Relaxed structures: ZrTiSeTe3

The amount of Sb in ZrTiSeTe3 was varied, by putting it in place of one Te atom (site 3 of 6) in cells of 24 and 12 atoms. In each cell the atoms and the lattice relaxed.

Sb substituting for Te (site 3 of 6) in ZrTiSeTe3 (Pm), 8.33% Sb, relaxed in PBE+D3(BJ) (VASP):
24
Lattice="0 -7.4348 0 6.4686 -3.7174 0.0162 0.0045 3.7174 12.7521" pbc="T T T"
Te 5.402 -9.287 1.753
Te 5.402 -5.582 1.753
Te 2.084 -3.717 1.826
Sb 2.065 -7.435 1.893
Te 1.05 -5.601 4.558
Te 1.05 -1.834 4.558
Se 4.41 -7.435 4.751
Se 4.405 -3.717 4.76
Ti 6.436 -7.435 6.307
Zr 3.312 -5.572 6.303
Ti 6.451 -3.717 6.321
Zr 3.312 -1.863 6.303
Te 5.503 -5.585 8.131
Te 5.503 -1.85 8.131
Te 2.104 -3.717 8.151
Te 2.095 0 8.156
Te 4.379 -3.717 10.903
Te 4.373 0 10.912
Se 0.973 -1.859 11.225
Se 0.973 1.859 11.225
Ti 0.039 -3.717 12.706
Zr 3.17 -1.861 12.694
Ti 0.027 0 12.71
Zr 3.17 1.861 12.694

Sb substituting for Te (site 3 of 6) in ZrTiSeTe3 (Pm), 16.7% Sb, relaxed in PBE+D3(BJ) (VASP):
12
Lattice="0 -3.7041 0 -6.4135 0 -0.0286 -0.0289 0 -12.7811" pbc="T T T"
Te -1.09 -1.852 -11.023
Sb -4.402 0 -10.89
Te -5.369 -1.852 -8.261
Se -2.054 0 -8.045
Zr -3.146 -1.852 -6.487
Ti -0.037 0 -6.477
Te -0.963 -1.852 -4.656
Te -4.341 0 -4.631
Te -2.098 0 -1.878
Se -5.46 -1.852 -1.566
Zr -3.274 -1.852 -0.083
Ti -6.39 0 -0.082
